Relaxed structures: W3Ge2Si4

Films of W3Ge2Si4 with (100) faces were cut to different thicknesses. Each has the bulk's composition, and bare surfaces. Indices refer to the conventional cell of the ordered crystal (C2/m). On the tetragonal axes of the simpler crystal in which Si and Ge aren't told apart, (100) is of the type {112}. The in-plane lattice was held at the bulk's, and all atoms relaxed.

W3Ge2Si4 (C2/m), relaxed in LDA (GPAW):
{"group": "C2/m", "cell": {"a": 12.055, "b": 4.556, "c": 4.555, "beta": 100.87}, "sites": [["Ge", "4i", 0.113, 0, 0.5571], ["Si", "4i", 0.0535, 0.5, 0.783], ["Si", "4i", 0.224, 0, 0.1173], ["W", "2a", 0, 0, 0], ["W", "4i", 0.1656, 0.5, 0.3273]]}

The (100) surface of W3Ge2Si4 (C2/m), 5.9 Å film, relaxed in LDA (GPAW):
9
Lattice="4.5561 0 0 0 4.5547 0 0 0 18.3034" pbc="T T F"
Si 2.278 3.054 6.475
W 0 2.377 7.346
Ge 2.278 1.077 7.76
Si 0 0.026 8.468
W 2.278 3.418 9.152
Si 0 2.256 9.835
Ge 2.278 1.205 10.543
W 0 4.459 10.957
Si 2.278 3.782 11.829

The (100) surface of W3Ge2Si4 (C2/m), 11.8 Å film, relaxed in LDA (GPAW):
18
Lattice="4.5561 0 0 0 4.5547 0 0 0 24.2228" pbc="T T F"
Si 2.278 3.191 6.53
W 0 2.414 7.322
Ge 2.278 1.109 7.704
Si 0 0.056 8.45
W 2.278 3.444 9.192
Si 0 2.334 9.795
Ge 2.278 1.165 10.444
W 0 4.551 11.117
Si 2.278 3.441 11.803
Si 0 2.259 12.42
W 2.278 1.148 13.106
Ge 0 4.535 13.779
Si 2.278 3.365 14.427
W 0 2.256 15.031
Si 2.278 1.089 15.773
Ge 0 0.036 16.519
W 2.278 3.286 16.901
Si 0 2.508 17.693

The (100) surface of W3Ge2Si4 (C2/m), 17.8 Å film, relaxed in LDA (GPAW):
27
Lattice="4.5561 0 0 0 4.5547 0 0 0 30.1422" pbc="T T F"
Si 2.278 3.205 6.528
W 0 2.424 7.324
Ge 2.278 1.118 7.702
Si 0 0.065 8.439
W 2.278 3.446 9.191
Si 0 2.344 9.796
Ge 2.278 1.174 10.437
W 0 0.002 11.119
Si 2.278 3.458 11.803
Si 0 2.275 12.414
W 2.278 1.17 13.112
Ge 0 0.002 13.731
Si 2.278 3.399 14.44
W 0 2.281 15.071
Si 2.278 1.164 15.702
Ge 0 0.006 16.412
W 2.278 3.393 17.03
Si 0 2.288 17.728
Si 2.278 1.104 18.339
W 0 0.006 19.023
Ge 2.278 3.389 19.705
Si 0 2.219 20.346
W 2.278 1.116 20.951
Si 0 4.498 21.704
Ge 2.278 3.445 22.44
W 0 2.139 22.818
Si 2.278 1.358 23.614
